Crystal record: EuCoGe2 (Immm)

The starting structure is that of YIrGe2 (Immm), with Y replaced by Eu, and Ir replaced by Co.

VASP relaxed the atoms and the lattice in PBE+U, with PBE PAW potentials (Co, Ge_d, Eu), a 520 eV cutoff, Gaussian smearing of 0.1 eV, U = 6 eV on Eu f and 6×6×6 k-points along the computed cell's own vectors. The spins are collinear and spin–orbit coupling is left out, so no moment has an orbital part. An atom's moment is the part within a sphere round it, so the atoms' moments needn't add up to the cell's.

Computing times, on virtual CPUs of a shared server
Method | k-points | Work | Runs | Total CPU time
PBE+U (VASP) | 6×6×6 | 1 cell of 16 atoms, relaxed | 5 | 83 h
A total includes any relaxation, mostly from another method's geometry, and further runs for band edges, spin states, other properties or references, whose cells and meshes can differ.

The PBE+U formation energy is against the pure elements, each relaxed by the same method, and has no fitted corrections. In a test on known compounds, such values lay typically 0.05 eV per atom from measured enthalpies, and over 0.18 in one case of ten. It doesn't show whether the crystal is stable against other compounds.

Net spin moment of the 16-atom cell: PBE+U gives 27.83 μB
Formation energy: PBE+U gives −0.381 eV/atom
Volume: PBE+U gives 19.49 Å³ per atom

In PBE+U the state given has parallel spins, and no gap or one of under 0.1 eV. Its spins started with sizes of 2.5 μB on Co and 7 μB on Eu. The crystal was relaxed from a start with the spin of Eu opposed to those of the 3d metals. No other order was tried, so the true one is left open. The relaxation kept the symmetry of the atoms and their starting spins. Any distortions of under 0.02 Å were then averaged out.

The crystal is orthorhombic (Immm). Its 16-atom cell in fractional coordinates:
a, b, c = 4.338, 8.829, 9.512 Å; α, β, γ = 117.65°, 103.18°, 90°
Co 0.3494 0.5986 0.6989
Co 0.6506 0.4014 0.3011
Co 0.6506 0.8997 0.3011
Co 0.3494 0.1003 0.6989
Ge 0.422 0.422 0.8439
Ge 0.198 0.3564 0.396
Ge 0.198 0.0396 0.396
Ge 0.802 0.6436 0.604
Ge 0.6037 0.1037 0.2074
Ge 0.578 0.578 0.1561
Ge 0.3963 0.8963 0.7926
Ge 0.802 0.9604 0.604
Eu 0.2017 0.7017 0.4035
Eu 0 0.2494 0
Eu 0 0.7506 0
Eu 0.7983 0.2983 0.5965

Spin moments in μB, in the same order of atoms:
PBE+U: −0.11 −0.11 −0.11 −0.11 −0.01 0.00 0.00 0.00 0.00 −0.01 0.00 0.00 6.64 6.72 6.72 6.64